Relaxed structures: TaWMo2Se8

The amount of Sb in TaWMo2Se8 was varied, by putting it in place of one Mo atom in cells of 36 and 24 atoms. In each cell the atoms and the lattice relaxed.

Sb substituting for Mo in TaWMo2Se8 (P-6m2), 16.7% Sb, relaxed in PBE+D3(BJ) (GPAW):
{"group": "P31m", "cell": {"a": 5.823, "c": 25.268}, "sites": [["Mo", "1a", 0, 0, 0.2503], ["Mo", "2b", "1/3", "2/3", 0.2503], ["Mo", "2b", "1/3", "2/3", 0.75], ["Sb", "1a", 0, 0, 0.7502], ["Se", "1a", 0, 0, 0.0677], ["Se", "1a", 0, 0, 0.434], ["Se", "1a", 0, 0, 0.5652], ["Se", "1a", 0, 0, 0.9325], ["Se", "2b", "1/3", "2/3", 0.0676], ["Se", "2b", "1/3", "2/3", 0.434], ["Se", "2b", "1/3", "2/3", 0.5648], ["Se", "2b", "1/3", "2/3", 0.933], ["Se", "3c", 0, 0.3333, 0.3153], ["Se", "3c", 0, 0.3334, 0.1852], ["Se", "3c", 0, 0.3654, 0.682], ["Se", "3c", 0, 0.3665, 0.818], ["Ta", "3c", 0, 0.3328, 0.0002], ["W", "3c", 0, 0.3331, 0.4995]]}

Sb substituting for Mo in TaWMo2Se8 (P-6m2), 25% Sb, relaxed in PBE+D3(BJ) (GPAW):
24
Lattice="0 -2.8988 1.6737 0 2.8988 1.6737 -51.2072 0 0" pbc="T T T"
Ta -51.118 -0.966 1.674
Se -46.444 -0.966 1.674
Se -43.148 -0.966 1.674
W -38.491 -0.966 1.674
Se -33.826 -0.966 1.674
Se -30.529 -0.966 1.674
Ta -25.862 -0.966 1.674
Se -21.188 -0.966 1.674
Se -17.226 -0.966 1.674
W -12.544 -0.966 1.674
Se -7.884 -0.966 1.674
Se -4.587 -0.966 1.674
Se -49.41 0.966 1.674
Mo -44.795 0.966 1.674
Se -40.15 0.966 1.674
Se -36.832 0.966 1.674
Mo -32.178 0.966 1.674
Se -27.568 0.966 1.674
Se -24.151 0.966 1.674
Sb -19.213 0.966 1.674
Se -14.203 0.966 1.674
Se -10.883 0.966 1.674
Mo -6.237 0.966 1.674
Se -1.62 0.966 1.674
